Relaxed structures: Tl4PbTe3

In Tl4PbTe3, every Tl atom was replaced by K or In. Each began in the structure of Tl4PbTe3, and the atoms and the lattice relaxed within its symmetry.

Tl4PbTe3 (I4/mcm), relaxed in LDA (CP2K):
{"group": "I4/mcm", "cell": {"a": 8.684, "c": 12.888}, "sites": [["Pb", "4c", 0, 0, 0], ["Te", "4a", 0, 0, 0.25], ["Te", "8h", 0.1624, 0.3376, 0.5], ["Tl", "16l", 0.146, 0.354, 0.1617]]}

K4PbTe3 (I4/mcm), unstable to distortion according to a learned potential, relaxed in PBEsol (Quantum ESPRESSO):
{"group": "I4/mcm", "cell": {"a": 9.166, "c": 13.414}, "sites": [["K", "16l", 0.1523, 0.3477, 0.1511], ["Pb", "4c", 0, 0, 0], ["Te", "4a", 0, 0, 0.25], ["Te", "8h", 0.1556, 0.3444, 0.5]]}

K4PbTe3 (I4/mcm), unstable to distortion according to a learned potential, relaxed in LDA (CP2K):
{"group": "I4/mcm", "cell": {"a": 9.022, "c": 13.11}, "sites": [["K", "16l", 0.1518, 0.3482, 0.1533], ["Pb", "4c", 0, 0, 0], ["Te", "4a", 0, 0, 0.25], ["Te", "8h", 0.1558, 0.3442, 0.5]]}

In4PbTe3 (I4/mcm), relaxed in PBEsol (Quantum ESPRESSO):
{"group": "I4/mcm", "cell": {"a": 8.614, "c": 12.626}, "sites": [["In", "16l", 0.1462, 0.3538, 0.1646], ["Pb", "4c", 0, 0, 0], ["Te", "4a", 0, 0, 0.25], ["Te", "8h", 0.1599, 0.3401, 0.5]]}

In4PbTe3 (I4/mcm), relaxed in LDA (CP2K):
{"group": "I4/mcm", "cell": {"a": 8.564, "c": 12.53}, "sites": [["In", "16l", 0.1459, 0.3541, 0.1658], ["Pb", "4c", 0, 0, 0], ["Te", "4a", 0, 0, 0.25], ["Te", "8h", 0.1613, 0.3387, 0.5]]}

K4PbTe3 (I4/mcm), held on the lattice of Tl4PbTe3, relaxed in r2SCAN (VASP):
{"group": "I4/mcm", "cell": {"a": 8.96, "c": 13.315}, "sites": [["K", "16l", 0.1506, 0.3494, 0.1557], ["Pb", "4c", 0, 0, 0], ["Te", "4a", 0, 0, 0.25], ["Te", "8h", 0.1567, 0.3433, 0.5]]}

K4PbTe3 (I4/mcm), held on the lattice of Tl4PbTe3, relaxed in PBEsol (Quantum ESPRESSO):
{"group": "I4/mcm", "cell": {"a": 8.745, "c": 13.024}, "sites": [["K", "16l", 0.1507, 0.3493, 0.1573], ["Pb", "4c", 0, 0, 0], ["Te", "4a", 0, 0, 0.25], ["Te", "8h", 0.1557, 0.3443, 0.5]]}

K4PbTe3 (I4/mcm), held on the lattice of Tl4PbTe3, relaxed in LDA (CP2K):
{"group": "I4/mcm", "cell": {"a": 8.684, "c": 12.888}, "sites": [["K", "16l", 0.1504, 0.3496, 0.1576], ["Pb", "4c", 0, 0, 0], ["Te", "4a", 0, 0, 0.25], ["Te", "8h", 0.1562, 0.3438, 0.5]]}
